Relaxed structures from a DFT study of Sc on Ga's site in Ga2O3 (C2/m)

They can include metastable forms and reference structures, such as a clean host or a free molecule. Learned potentials proposed many of the starting structures, and made any amorphous part.

A periodic cell (Ga31O48Sc, charge +1, net moment 1 μB), relaxed in DD-RSH-CAM:
80
Lattice="7.5168 1.5199 -5.6385 -6.1282 7.5993 -0.0024 4.7396 7.5993 5.6432" pbc="T T T"
O 3.426 6.077 -5.249
Ga 5.314 3.041 -4.617
Ga 5.312 6.039 -4.579
O 7.209 3.052 -4.271
O 1.059 7.583 -4.236
Ga 8.204 4.561 -3.976
Ga 2.066 6.074 -3.983
Ga 2.019 9.116 -3.99
O 5.009 1.506 -3.453
O 5.003 4.536 -3.426
O 5.013 7.515 -3.376
O 2.502 3.05 -2.201
O 2.443 6.103 -2.188
O 8.63 7.603 -2.207
O 2.455 9.087 -2.203
O 2.513 12.143 -2.202
Ga 5.452 4.574 -1.653
Ga -0.81 5.957 -1.692
Ga -0.807 9.234 -1.692
Ga 5.511 7.58 -1.629
Ga 5.458 10.668 -1.625
O 0.271 4.544 -1.359
O 6.436 9.134 -1.41
O 0.285 10.639 -1.363
O 6.455 6.059 -1.336
O 0.194 7.595 -1.296
O 6.429 12.179 -1.335
Ga 2.155 1.533 -1.05
Ga 2.197 4.561 -1.035
Ga 8.345 6.064 -1.046
Ga 2.352 7.597 -1.006
Ga 8.335 9.123 -1.046
Ga 2.206 10.631 -1.045
O 4.095 4.571 -0.377
O -2.085 6.019 -0.395
O 4.155 7.597 -0.361
O 10.211 9.116 -0.372
O -2.085 9.18 -0.399
O 4.095 10.631 -0.369
O 4.083 13.672 -0.378
O -4.177 7.597 0.347
O 2.038 3.058 0.376
O 2.088 6.088 0.356
O 8.175 7.602 0.368
O 2.091 9.107 0.351
O 8.176 10.634 0.37
O 2.058 12.14 0.374
Ga -2.196 10.68 1.048
Ga 3.933 12.143 1.027
Ga 3.916 15.189 1.008
Ga 3.969 6.082 1.058
Sc -2.218 7.599 1.073
Ga 3.965 9.131 1.062
O -0.153 7.599 1.172
O -0.279 4.568 1.364
O 5.864 6.079 1.376
O 5.864 9.121 1.362
O -0.269 10.631 1.353
O 5.832 12.154 1.372
Ga 0.745 6.062 1.645
Ga 0.747 9.134 1.645
Ga 6.838 7.599 1.671
Ga 6.828 10.647 1.66
Ga 0.704 12.152 1.658
O 3.627 4.58 2.203
O 3.63 7.604 2.195
O -2.506 9.205 2.25
O 3.616 10.639 2.206
O 3.611 13.678 2.188
O 1.121 9.118 3.429
O 1.122 12.159 3.441
O 1.122 15.202 3.452
Ga 4.039 7.592 3.975
Ga 4.038 10.618 3.984
Ga -2.08 12.155 3.978
O 5.008 9.112 4.273
O -1.123 13.675 4.284
Ga 0.81 10.643 4.598
Ga 0.765 13.671 4.593
O 2.687 10.633 5.271
